Relaxed structures: TiPd2

In TiPd2, a fraction x of the Ti atoms was replaced by Hf. Every composition used one cell of 6 atoms with 2 of these sites, and the atoms and the lattice relaxed.

TiPd2 (I4/mmm), relaxed in r2SCAN (VASP):
{"group": "I4/mmm", "cell": {"a": 3.248, "c": 8.693}, "sites": [["Pd", "4e", 0, 0, 0.3429], ["Ti", "2a", 0, 0, 0]]}

TiPd2 (started in I4/mmm), relaxed in LDA (VASP):
{"group": "Fmmm", "cell": {"a": 4.529, "b": 4.53, "c": 8.503}, "sites": [["Pd", "8i", 0, 0, 0.3422], ["Ti", "4a", 0, 0, 0]]}

TiPd2 (I4/mmm), relaxed in BEEF-vdW (VASP):
{"group": "I4/mmm", "cell": {"a": 3.282, "c": 8.81}, "sites": [["Pd", "4e", 0, 0, 0.3434], ["Ti", "2a", 0, 0, 0]]}

HfTiPd4 (Cmmm), relaxed in LDA (VASP):
{"group": "Cmmm", "cell": {"a": 4.65, "b": 8.509, "c": 4.644}, "sites": [["Hf", "2a", 0, 0, 0], ["Pd", "4i", 0, 0.3406, 0], ["Pd", "4j", 0, 0.1616, 0.5], ["Ti", "2c", 0, 0.5, 0.5]]}

HfTiPd4 (Cmmm), relaxed in BEEF-vdW (VASP):
{"group": "Cmmm", "cell": {"a": 4.764, "b": 8.812, "c": 4.76}, "sites": [["Hf", "2a", 0, 0, 0], ["Pd", "4i", 0, 0.3416, 0], ["Pd", "4j", 0, 0.1602, 0.5], ["Ti", "2c", 0, 0.5, 0.5]]}

HfPd2 (I4/mmm), relaxed in r2SCAN (VASP):
{"group": "I4/mmm", "cell": {"a": 3.399, "c": 8.717}, "sites": [["Hf", "2a", 0, 0, 0], ["Pd", "4e", 0, 0, 0.3391]]}

HfPd2 (I4/mmm), relaxed in LDA (VASP):
{"group": "I4/mmm", "cell": {"a": 3.357, "c": 8.537}, "sites": [["Hf", "2a", 0, 0, 0], ["Pd", "4e", 0, 0, 0.338]]}

HfPd2 (started in I4/mmm), relaxed in BEEF-vdW (VASP):
{"group": "Fmmm", "cell": {"a": 4.863, "b": 4.864, "c": 8.831}, "sites": [["Hf", "4a", 0, 0, 0], ["Pd", "8i", 0, 0, 0.3393]]}
